Relaxed structures: Ti5Ta

A uniaxial stress strained Ti5Ta along [0001]. Positive strain is tensile. The atoms and the rest of the lattice relaxed, so that the only stress is the imposed one.

Ti5Ta (P-62m), relaxed in PBEsol+SOC (our DFT code):
{"group": "P-62m", "cell": {"a": 5.015, "c": 4.662}, "sites": [["Ta", "1a", 0, 0, 0], ["Ti", "2c", "1/3", "2/3", 0], ["Ti", "3g", 0, 0.3312, 0.5]]}

Ti5Ta (P-62m), relaxed in r2SCAN+SOC (our DFT code):
{"group": "P-62m", "cell": {"a": 5.076, "c": 4.698}, "sites": [["Ta", "1a", 0, 0, 0], ["Ti", "2c", "1/3", "2/3", 0], ["Ti", "3g", 0, 0.3306, 0.5]]}

Ti5Ta (P-62m), relaxed in HSE06 (our DFT code):
{"group": "P-62m", "cell": {"a": 5.074, "c": 4.685}, "sites": [["Ta", "1a", 0, 0, 0], ["Ti", "2c", "1/3", "2/3", 0], ["Ti", "3g", 0, 0.3328, 0.5]]}

Ti5Ta (P-62m), relaxed in HSE12s (our DFT code):
{"group": "P-62m", "cell": {"a": 5.075, "c": 4.684}, "sites": [["Ta", "1a", 0, 0, 0], ["Ti", "2c", "1/3", "2/3", 0], ["Ti", "3g", 0, 0.333, 0.5]]}

Ti5Ta (P-62m), -2.4% uniaxial strain along [0001], relaxed in r2SCAN (our DFT code):
{"group": "P-62m", "cell": {"a": 5.112, "c": 4.587}, "sites": [["Ta", "1a", 0, 0, 0], ["Ti", "2c", "1/3", "2/3", 0], ["Ti", "3g", 0, 0.3316, 0.5]]}

Ti5Ta (P-62m), -2.4% uniaxial strain along [0001], relaxed in PBEsol (VASP):
{"group": "P-62m", "cell": {"a": 5.049, "c": 4.547}, "sites": [["Ta", "1a", 0, 0, 0], ["Ti", "2c", "1/3", "2/3", 0], ["Ti", "3g", 0, 0.3326, 0.5]]}

Ti5Ta (P-62m), -2.4% uniaxial strain along [0001], relaxed in PBEsol+SOC (our DFT code):
{"group": "P-62m", "cell": {"a": 5.056, "c": 4.55}, "sites": [["Ta", "1a", 0, 0, 0], ["Ti", "2c", "1/3", "2/3", 0], ["Ti", "3g", 0, 0.3319, 0.5]]}

Ti5Ta (P-62m), -2.4% uniaxial strain along [0001], relaxed in r2SCAN+SOC (our DFT code):
{"group": "P-62m", "cell": {"a": 5.112, "c": 4.585}, "sites": [["Ta", "1a", 0, 0, 0], ["Ti", "2c", "1/3", "2/3", 0], ["Ti", "3g", 0, 0.3313, 0.5]]}

Ti5Ta (P-62m), -2.4% uniaxial strain along [0001], relaxed in HSE06 (our DFT code):
{"group": "P-62m", "cell": {"a": 5.107, "c": 4.573}, "sites": [["Ta", "1a", 0, 0, 0], ["Ti", "2c", "1/3", "2/3", 0], ["Ti", "3g", 0, 0.3338, 0.5]]}

Ti5Ta (P-62m), -2.4% uniaxial strain along [0001], relaxed in HSE12s (our DFT code):
{"group": "P-62m", "cell": {"a": 5.106, "c": 4.572}, "sites": [["Ta", "1a", 0, 0, 0], ["Ti", "2c", "1/3", "2/3", 0], ["Ti", "3g", 0, 0.334, 0.5]]}

Ti5Ta (P-62m), -1.2% uniaxial strain along [0001], relaxed in r2SCAN (our DFT code):
{"group": "P-62m", "cell": {"a": 5.094, "c": 4.643}, "sites": [["Ta", "1a", 0, 0, 0], ["Ti", "2c", "1/3", "2/3", 0], ["Ti", "3g", 0, 0.3312, 0.5]]}

Ti5Ta (P-62m), -1.2% uniaxial strain along [0001], relaxed in PBEsol (VASP):
{"group": "P-62m", "cell": {"a": 5.029, "c": 4.603}, "sites": [["Ta", "1a", 0, 0, 0], ["Ti", "2c", "1/3", "2/3", 0], ["Ti", "3g", 0, 0.3322, 0.5]]}

Ti5Ta (P-62m), -1.2% uniaxial strain along [0001], relaxed in PBEsol+SOC (our DFT code):
{"group": "P-62m", "cell": {"a": 5.035, "c": 4.606}, "sites": [["Ta", "1a", 0, 0, 0], ["Ti", "2c", "1/3", "2/3", 0], ["Ti", "3g", 0, 0.3315, 0.5]]}

Ti5Ta (P-62m), -1.2% uniaxial strain along [0001], relaxed in r2SCAN+SOC (our DFT code):
{"group": "P-62m", "cell": {"a": 5.094, "c": 4.642}, "sites": [["Ta", "1a", 0, 0, 0], ["Ti", "2c", "1/3", "2/3", 0], ["Ti", "3g", 0, 0.3309, 0.5]]}

Ti5Ta (P-62m), -1.2% uniaxial strain along [0001], relaxed in HSE06 (our DFT code):
{"group": "P-62m", "cell": {"a": 5.09, "c": 4.63}, "sites": [["Ta", "1a", 0, 0, 0], ["Ti", "2c", "1/3", "2/3", 0], ["Ti", "3g", 0, 0.3333, 0.5]]}

Ti5Ta (P-62m), -1.2% uniaxial strain along [0001], relaxed in HSE12s (our DFT code):
{"group": "P-62m", "cell": {"a": 5.089, "c": 4.628}, "sites": [["Ta", "1a", 0, 0, 0], ["Ti", "2c", "1/3", "2/3", 0], ["Ti", "3g", 0, 0.3335, 0.5]]}

Ti5Ta (P-62m), +1.2% uniaxial strain along [0001], relaxed in r2SCAN (our DFT code):
{"group": "P-62m", "cell": {"a": 5.06, "c": 4.756}, "sites": [["Ta", "1a", 0, 0, 0], ["Ti", "2c", "1/3", "2/3", 0], ["Ti", "3g", 0, 0.3306, 0.5]]}

Ti5Ta (P-62m), +1.2% uniaxial strain along [0001], relaxed in PBEsol (VASP):
{"group": "P-62m", "cell": {"a": 4.99, "c": 4.714}, "sites": [["Ta", "1a", 0, 0, 0], ["Ti", "2c", "1/3", "2/3", 0], ["Ti", "3g", 0, 0.3316, 0.5]]}

Ti5Ta (P-62m), +1.2% uniaxial strain along [0001], relaxed in PBEsol+SOC (our DFT code):
{"group": "P-62m", "cell": {"a": 4.996, "c": 4.718}, "sites": [["Ta", "1a", 0, 0, 0], ["Ti", "2c", "1/3", "2/3", 0], ["Ti", "3g", 0, 0.331, 0.5]]}

Ti5Ta (P-62m), +1.2% uniaxial strain along [0001], relaxed in r2SCAN+SOC (our DFT code):
{"group": "P-62m", "cell": {"a": 5.059, "c": 4.754}, "sites": [["Ta", "1a", 0, 0, 0], ["Ti", "2c", "1/3", "2/3", 0], ["Ti", "3g", 0, 0.3303, 0.5]]}

Ti5Ta (P-62m), +1.2% uniaxial strain along [0001], relaxed in HSE06 (our DFT code):
{"group": "P-62m", "cell": {"a": 5.059, "c": 4.742}, "sites": [["Ta", "1a", 0, 0, 0], ["Ti", "2c", "1/3", "2/3", 0], ["Ti", "3g", 0, 0.3323, 0.5]]}

Ti5Ta (P-62m), +1.2% uniaxial strain along [0001], relaxed in HSE12s (our DFT code):
{"group": "P-62m", "cell": {"a": 5.061, "c": 4.741}, "sites": [["Ta", "1a", 0, 0, 0], ["Ti", "2c", "1/3", "2/3", 0], ["Ti", "3g", 0, 0.3325, 0.5]]}

Ti5Ta (P-62m), +2.4% uniaxial strain along [0001], relaxed in r2SCAN (our DFT code):
{"group": "P-62m", "cell": {"a": 5.043, "c": 4.812}, "sites": [["Ta", "1a", 0, 0, 0], ["Ti", "2c", "1/3", "2/3", 0], ["Ti", "3g", 0, 0.3304, 0.5]]}

Ti5Ta (P-62m), +2.4% uniaxial strain along [0001], relaxed in PBEsol (VASP):
{"group": "P-62m", "cell": {"a": 4.97, "c": 4.77}, "sites": [["Ta", "1a", 0, 0, 0], ["Ti", "2c", "1/3", "2/3", 0], ["Ti", "3g", 0, 0.3315, 0.5]]}

Ti5Ta (P-62m), +2.4% uniaxial strain along [0001], relaxed in PBEsol+SOC (our DFT code):
{"group": "P-62m", "cell": {"a": 4.977, "c": 4.774}, "sites": [["Ta", "1a", 0, 0, 0], ["Ti", "2c", "1/3", "2/3", 0], ["Ti", "3g", 0, 0.3308, 0.5]]}

Ti5Ta (P-62m), +2.4% uniaxial strain along [0001], relaxed in r2SCAN+SOC (our DFT code):
{"group": "P-62m", "cell": {"a": 5.042, "c": 4.811}, "sites": [["Ta", "1a", 0, 0, 0], ["Ti", "2c", "1/3", "2/3", 0], ["Ti", "3g", 0, 0.3301, 0.5]]}

Ti5Ta (P-62m), +2.4% uniaxial strain along [0001], relaxed in HSE06 (our DFT code):
{"group": "P-62m", "cell": {"a": 5.046, "c": 4.798}, "sites": [["Ta", "1a", 0, 0, 0], ["Ti", "2c", "1/3", "2/3", 0], ["Ti", "3g", 0, 0.3317, 0.5]]}

Ti5Ta (P-62m), +2.4% uniaxial strain along [0001], relaxed in HSE12s (our DFT code):
{"group": "P-62m", "cell": {"a": 5.048, "c": 4.797}, "sites": [["Ta", "1a", 0, 0, 0], ["Ti", "2c", "1/3", "2/3", 0], ["Ti", "3g", 0, 0.332, 0.5]]}

Ti5Ta (P-62m), +2.4% uniaxial strain along [0001], other dimensions held, relaxed in r2SCAN (our DFT code):
{"group": "P-62m", "cell": {"a": 5.077, "c": 4.812}, "sites": [["Ta", "1a", 0, 0, 0], ["Ti", "2c", "1/3", "2/3", 0], ["Ti", "3g", 0, 0.3299, 0.5]]}

Ti5Ta (P-62m), +2.4% uniaxial strain along [0001], other dimensions held, relaxed in PBEsol (VASP):
{"group": "P-62m", "cell": {"a": 5.009, "c": 4.77}, "sites": [["Ta", "1a", 0, 0, 0], ["Ti", "2c", "1/3", "2/3", 0], ["Ti", "3g", 0, 0.3308, 0.5]]}

Ti5Ta (P-62m), +2.4% uniaxial strain along [0001], other dimensions held, relaxed in PBEsol+SOC (our DFT code):
{"group": "P-62m", "cell": {"a": 5.015, "c": 4.774}, "sites": [["Ta", "1a", 0, 0, 0], ["Ti", "2c", "1/3", "2/3", 0], ["Ti", "3g", 0, 0.3302, 0.5]]}

Ti5Ta (P-62m), +2.4% uniaxial strain along [0001], other dimensions held, relaxed in r2SCAN+SOC (our DFT code):
{"group": "P-62m", "cell": {"a": 5.076, "c": 4.811}, "sites": [["Ta", "1a", 0, 0, 0], ["Ti", "2c", "1/3", "2/3", 0], ["Ti", "3g", 0, 0.3296, 0.5]]}

Ti5Ta (P-62m), +2.4% uniaxial strain along [0001], other dimensions held, relaxed in HSE06 (our DFT code):
{"group": "P-62m", "cell": {"a": 5.073, "c": 4.798}, "sites": [["Ta", "1a", 0, 0, 0], ["Ti", "2c", "1/3", "2/3", 0], ["Ti", "3g", 0, 0.3314, 0.5]]}

Ti5Ta (P-62m), +2.4% uniaxial strain along [0001], other dimensions held, relaxed in HSE12s (our DFT code):
{"group": "P-62m", "cell": {"a": 5.074, "c": 4.797}, "sites": [["Ta", "1a", 0, 0, 0], ["Ti", "2c", "1/3", "2/3", 0], ["Ti", "3g", 0, 0.3318, 0.5]]}
